Relaxed structures: Pd3As

Biaxial strain was applied to Pd3As in the (001) plane. Positive strain is tensile. The atoms and the rest of the lattice relaxed, so that the only stress is the imposed one.

Pd3As (I-4), relaxed in r2SCAN (VASP):
{"group": "I-4", "cell": {"a": 10.073, "c": 4.843}, "sites": [["As", "8g", 0.0444, 0.2817, 0.0207], ["Pd", "8g", 0.0321, 0.3651, 0.5228], ["Pd", "8g", 0.0757, 0.8882, 0.7396], ["Pd", "8g", 0.1726, 0.7791, 0.2554]]}

Pd3As (I-4), relaxed in PBEsol (VASP):
{"group": "I-4", "cell": {"a": 9.961, "c": 4.821}, "sites": [["As", "8g", 0.0446, 0.2828, 0.0216], ["Pd", "8g", 0.0319, 0.3651, 0.523], ["Pd", "8g", 0.0758, 0.888, 0.7387], ["Pd", "8g", 0.173, 0.7796, 0.2565]]}

Pd3As (I-4), -2% biaxial strain in the (001) plane, relaxed in r2SCAN (VASP):
{"group": "I-4", "cell": {"a": 9.872, "c": 4.995}, "sites": [["As", "8g", 0.0448, 0.784, 0.7694], ["Pd", "8g", 0.0323, 0.8631, 0.2762], ["Pd", "8g", 0.0789, 0.3874, 0.4873], ["Pd", "8g", 0.1709, 0.2808, 0.0049]]}

Pd3As (I-4), -2% biaxial strain in the (001) plane, relaxed in PBEsol (VASP):
{"group": "I-4", "cell": {"a": 9.762, "c": 4.968}, "sites": [["As", "8g", 0.045, 0.2849, 0.0206], ["Pd", "8g", 0.0323, 0.3629, 0.5266], ["Pd", "8g", 0.0788, 0.8872, 0.7365], ["Pd", "8g", 0.1713, 0.7811, 0.256]]}

Pd3As (I-4), -1% biaxial strain in the (001) plane, relaxed in r2SCAN (VASP):
{"group": "I-4", "cell": {"a": 9.973, "c": 4.916}, "sites": [["As", "8g", 0.0444, 0.2829, 0.0202], ["Pd", "8g", 0.032, 0.3641, 0.5241], ["Pd", "8g", 0.0773, 0.8878, 0.7385], ["Pd", "8g", 0.172, 0.78, 0.255]]}

Pd3As (I-4), -1% biaxial strain in the (001) plane, relaxed in PBEsol (VASP):
{"group": "I-4", "cell": {"a": 9.861, "c": 4.891}, "sites": [["As", "8g", 0.0446, 0.2839, 0.0212], ["Pd", "8g", 0.032, 0.364, 0.5245], ["Pd", "8g", 0.0773, 0.8876, 0.7377], ["Pd", "8g", 0.1724, 0.7805, 0.2562]]}

Pd3As (I-4), +1% biaxial strain in the (001) plane, relaxed in r2SCAN (VASP):
{"group": "I-4", "cell": {"a": 10.174, "c": 4.775}, "sites": [["As", "8g", 0.0446, 0.7804, 0.271], ["Pd", "8g", 0.0323, 0.866, 0.7719], ["Pd", "8g", 0.0742, 0.3886, 0.9905], ["Pd", "8g", 0.1727, 0.278, 0.5054]]}

Pd3As (I-4), +1% biaxial strain in the (001) plane, relaxed in PBEsol (VASP):
{"group": "I-4", "cell": {"a": 10.061, "c": 4.755}, "sites": [["As", "8g", 0.045, 0.2816, 0.0218], ["Pd", "8g", 0.0322, 0.3661, 0.5221], ["Pd", "8g", 0.0742, 0.8884, 0.7398], ["Pd", "8g", 0.1731, 0.7787, 0.2568]]}

Pd3As (I-4), +2% biaxial strain in the (001) plane, relaxed in r2SCAN (VASP):
{"group": "I-4", "cell": {"a": 10.275, "c": 4.712}, "sites": [["As", "8g", 0.0451, 0.779, 0.771], ["Pd", "8g", 0.0326, 0.8668, 0.2713], ["Pd", "8g", 0.0729, 0.389, 0.4911], ["Pd", "8g", 0.1726, 0.277, 0.0053]]}

Pd3As (I-4), +2% biaxial strain in the (001) plane, relaxed in PBEsol (VASP):
{"group": "I-4", "cell": {"a": 10.16, "c": 4.692}, "sites": [["As", "8g", 0.0453, 0.2803, 0.0221], ["Pd", "8g", 0.0324, 0.367, 0.5215], ["Pd", "8g", 0.0727, 0.8887, 0.7404], ["Pd", "8g", 0.1731, 0.7776, 0.2568]]}

Pd3As (I-4), +2% biaxial strain in the (001) plane, other dimensions held, relaxed in r2SCAN (VASP):
{"group": "I-4", "cell": {"a": 10.275, "c": 4.843}, "sites": [["As", "8g", 0.045, 0.78, 0.2705], ["Pd", "8g", 0.0329, 0.8659, 0.7729], ["Pd", "8g", 0.0747, 0.3883, 0.9915], ["Pd", "8g", 0.1717, 0.2779, 0.5041]]}

Pd3As (I-4), +2% biaxial strain in the (001) plane, other dimensions held, relaxed in PBEsol (VASP):
{"group": "I-4", "cell": {"a": 10.16, "c": 4.821}, "sites": [["As", "8g", 0.0453, 0.2814, 0.0215], ["Pd", "8g", 0.0326, 0.3661, 0.5228], ["Pd", "8g", 0.0746, 0.8881, 0.7407], ["Pd", "8g", 0.1722, 0.7786, 0.2556]]}
